Relaxed structures: In4GaP3As2

One point defect at a time was put into In4GaP3As2: In-on-P antisite (site 1 of 3); Ga-on-In antisite (site 1 of 4); P interstitial. The perfect cell has 30 atoms. Its lattice was held, and the atoms relaxed.

In4GaP3As2 (Cm), relaxed in PBEsol (VASP):
{"group": "Cm", "cell": {"a": 7.198, "b": 4.156, "c": 17.178, "beta": 98.03}, "sites": [["As", "2a", 0.2499, 0, 0.7498], ["As", "2a", 0.4465, 0, 0.3393], ["Ga", "2a", 0.3983, 0, 0.1951], ["In", "2a", 0.0024, 0, 0.007], ["In", "2a", 0.1026, 0.5, 0.8077], ["In", "2a", 0.1985, 0, 0.5956], ["In", "2a", 0.2988, 0.5, 0.3964], ["P", "2a", 0.0523, 0, 0.157], ["P", "2a", 0.1523, 0.5, 0.9565], ["P", "2a", 0.3485, 0.5, 0.5456]]}

A neutral In-on-P antisite (site 1 of 3) in In4GaP3As2 (Cm), 30-atom cell, relaxed in PBEsol (VASP):
30
Lattice="0 -7.1985 0 -6.2341 -3.5992 0 2.078 -1.1997 -17.0098" pbc="T T T"
In -2.078 -8.398 -16.959
P -4.183 -9.612 -16.266
P -2.079 -5.969 -16.266
P 0.027 -2.415 -16.267
In -4.169 -9.606 -13.725
In -2.078 -5.983 -13.725
In 0.007 -2.404 -13.726
As -4.145 -7.205 -12.769
As -0.013 -7.204 -12.758
As -2.079 -3.585 -12.758
In -4.156 -7.199 -10.143
In 0.001 -7.2 -10.125
In -2.076 -3.599 -10.125
P -2.082 -8.396 -9.292
P -4.154 -4.804 -9.293
P 0.006 -4.798 -9.293
In -2.085 -8.394 -6.746
In -4.154 -4.811 -6.744
In 0.011 -4.794 -6.744
As -4.153 -9.61 -5.762
As -2.066 -5.995 -5.762
As -0.007 -2.395 -5.757
Ga -4.157 -9.765 -3.28
Ga -1.933 -5.914 -3.28
Ga -0.15 -2.313 -3.277
In -4.158 -7.197 -2.813
P -0.001 -7.198 -2.705
P -2.079 -3.599 -2.705
In 0 -7.198 -0.167
In -2.079 -3.599 -0.167

A neutral Ga-on-In antisite (site 1 of 4) in In4GaP3As2 (Cm), 30-atom cell, relaxed in PBEsol (VASP):
30
Lattice="0 -7.1985 0 -6.2341 -3.5992 0 2.078 -1.1997 -17.0098" pbc="T T T"
P -4.157 -9.724 -16.329
P -2.187 -5.936 -16.33
P 0.109 -2.336 -16.329
In -4.156 -9.633 -13.783
In -2.103 -5.984 -13.783
In 0.03 -2.382 -13.783
As -4.154 -7.225 -12.785
As -0.02 -7.187 -12.777
As -2.054 -3.588 -12.785
In -4.157 -7.205 -10.15
In -0.006 -7.195 -10.138
In -2.073 -3.595 -10.15
P -2.082 -8.399 -9.273
P -4.153 -4.8 -9.293
P -0.001 -4.795 -9.273
In -2.086 -8.402 -6.725
In -4.149 -4.803 -6.74
In 0 -4.79 -6.725
As -4.167 -9.607 -5.741
As -2.071 -6.003 -5.741
As 0.002 -2.386 -5.741
Ga -4.167 -9.605 -3.277
Ga -2.07 -6.003 -3.277
Ga 0.001 -2.387 -3.277
P -4.157 -7.199 -2.657
P -2.078 -3.598 -2.657
P -0.001 -7.198 -2.527
In -4.156 -7.199 -0.109
Ga 0 -7.198 -0.126
In -2.078 -3.599 -0.109

A neutral P interstitial in In4GaP3As2 (Cm), 30-atom cell, spin-polarized, relaxed in PBEsol (VASP):
31
Lattice="0 -7.1985 0 -6.2341 -3.5992 0 2.078 -1.1997 -17.0098" pbc="T T T"
P -4.127 -9.605 -16.318
P -2.043 -6.007 -16.324
P 0.031 -2.403 -16.318
In -4.242 -9.483 -13.805
In -2.186 -5.924 -13.823
In -0.132 -2.365 -13.805
As -0.101 -7.128 -12.901
As -4.273 -7.089 -12.809
As -2.221 -3.534 -12.809
In -0.742 -6.758 -10.454
In -4.64 -7.047 -10.224
In -2.441 -3.238 -10.224
P -2.571 -8.135 -9.304
P -0.464 -4.486 -9.304
P -3.957 -4.902 -8.974
P 0.503 -7.477 -8.459
In -1.652 -8.52 -6.881
In 0.329 -5.089 -6.881
In -3.739 -5.028 -6.421
As -3.758 -9.704 -5.79
As 0.301 -2.673 -5.79
As -1.65 -6.234 -5.655
Ga -3.964 -9.663 -3.351
Ga 0.162 -2.515 -3.351
Ga -1.865 -6.11 -3.254
P -3.988 -7.274 -2.683
P 0.196 -7.3 -2.676
P -1.918 -3.689 -2.683
In -4.12 -7.214 -0.155
In -2.036 -3.605 -0.155
In -6.182 -3.618 -0.15
